Mg3Hf2ZrNi6 (Immm)

This crystal was modelled from MgZrNi2 (Fm-3m) by replacing 66.7% of the Zr by Hf in an ordered pattern.

r2SCAN: meta-GGA DFT, gave the structure
HISS: hybrid DFT, relaxed for itself
PBEsol: plane-wave DFT, relaxed for itself
PET-OMat-S: machine-learned potential, relaxed for itself

Computing times, on virtual CPUs of a shared AMD EPYC server
Method | k-points | One run
r2SCAN | 8×8×8 | 2.6 min on 2 CPUs
PBEsol | 8×8×8 | 2 min on 1 CPU
r2SCAN+rVV10 | 8×8×8 | 48 s on 2 CPUs
HISS | 8×8×8 | 68 s on 16 CPUs
PET-OMat-S | n/a | under 1 s on 1 CPU
One run is the wall time to compute the 12-atom cell from scratch, at fixed geometry with those k-points, plus any analysis of its bands, orbitals and charges, which differs between methods.

The properties listed below are for a state with no moment on Ni. HISS tends to make a metal's bands too wide and its moments too large, so a GGA is often nearer to measurement. HISS is a doubly range-separated hybrid on PBE, with exact exchange only at middle range. The density of states is a broadened average over interpolated bands, and can be 20% or more from the value at the Fermi level itself.

The crystal is orthorhombic, Immm (No. 71), with a = 4.374 Å, b = 6.168 Å, c = 13.120 Å. Its sites are Mg 2a (0, 0, 0), 4i (0, 0, 0.3335); Ni 4h (1/2, 0.247, 0), 8l (0, 0.248, 0.1678); Zr 2d (0, 1/2, 0); Hf 4j (1/2, 0, 0.1669).

At 0 K, r2SCAN finds no imaginary vibration at the zone centre.

Property | r2SCAN | HISS | PBEsol | PET-OMat-S
Formation energy (eV/atom) | −0.319 | n/a | −0.339 | −0.355
Volume per atom (Å³) | 14.75 | 14.70 | 14.55 | 14.99
Bulk modulus (GPa) | n/a | n/a | 136 | 123
Density of states within 0.4 eV of E_F (states/eV per atom) | 0.67 | 0.49 | 0.70 | n/a
Shear modulus (GPa) | n/a | n/a | 58 | 51
Debye temperature from elasticity (K) | n/a | n/a | 360 | 340

It has no band gap in r2SCAN, and the states at the Fermi level are mainly Ni d and Hf d. It has none in HISS either.